Relaxed structures: PbTiO3

Hydrostatic pressure was applied to PbTiO3. The atoms and the lattice relaxed at each pressure.

PbTiO3 (P4mm), at 5 GPa, relaxed in PBEsol (Quantum ESPRESSO):
{"group": "P4mm", "cell": {"a": 3.869, "c": 3.989}, "sites": [["O", "1b", 0.5, 0.5, 0.019], ["O", "2c", 0, 0.5, 0.5057], ["Pb", "1a", 0, 0, 0.0931], ["Ti", "1b", 0.5, 0.5, 0.5668]]}

PbTiO3 (P4mm), at 5 GPa, relaxed in PBE (VASP):
{"group": "P4mm", "cell": {"a": 3.899, "c": 4.114}, "sites": [["O", "1b", 0.5, 0.5, 0.0095], ["O", "2c", 0, 0.5, 0.5017], ["Pb", "1a", 0, 0, 0.1038], ["Ti", "1b", 0.5, 0.5, 0.5735]]}

PbTiO3 (P4mm), at 5 GPa, relaxed in LDA (SIESTA):
{"group": "P4mm", "cell": {"a": 3.857, "c": 3.903}, "sites": [["O", "1b", 0.5, 0.5, 0.0285], ["O", "2c", 0, 0.5, 0.5177], ["Pb", "1a", 0, 0, 0.0682], ["Ti", "1b", 0.5, 0.5, 0.5582]]}

PbTiO3 (P4mm), at 10 GPa, relaxed in PBE (VASP):
{"group": "P4mm", "cell": {"a": 3.885, "c": 3.974}, "sites": [["O", "1b", 0.5, 0.5, 0.0222], ["O", "2c", 0, 0.5, 0.5106], ["Pb", "1a", 0, 0, 0.083], ["Ti", "1b", 0.5, 0.5, 0.5638]]}

PbTiO3 (P4mm), at 10 GPa, relaxed in LDA (SIESTA):
{"group": "P4mm", "cell": {"a": 3.835, "c": 3.856}, "sites": [["O", "1b", 0.5, 0.5, 0.0326], ["O", "2c", 0, 0.5, 0.5232], ["Pb", "1a", 0, 0, 0.0582], ["Ti", "1b", 0.5, 0.5, 0.5531]]}

PbTiO3 (P4mm), at 15 GPa, relaxed in PBEsol (Quantum ESPRESSO):
{"group": "P4mm", "cell": {"a": 3.825, "c": 3.861}, "sites": [["O", "1b", 0.5, 0.5, 0.0309], ["O", "2c", 0, 0.5, 0.5172], ["Pb", "1a", 0, 0, 0.0683], ["Ti", "1b", 0.5, 0.5, 0.5565]]}

PbTiO3 (P4mm), at 15 GPa, relaxed in PBE (VASP):
{"group": "P4mm", "cell": {"a": 3.863, "c": 3.907}, "sites": [["O", "1b", 0.5, 0.5, 0.0287], ["O", "2c", 0, 0.5, 0.5171], ["Pb", "1a", 0, 0, 0.0694], ["Ti", "1b", 0.5, 0.5, 0.5578]]}

PbTiO3 (P4mm), at 15 GPa, relaxed in LDA (SIESTA):
{"group": "P4mm", "cell": {"a": 3.813, "c": 3.822}, "sites": [["O", "1b", 0.5, 0.5, 0.0353], ["O", "2c", 0, 0.5, 0.528], ["Pb", "1a", 0, 0, 0.0503], ["Ti", "1b", 0.5, 0.5, 0.5485]]}
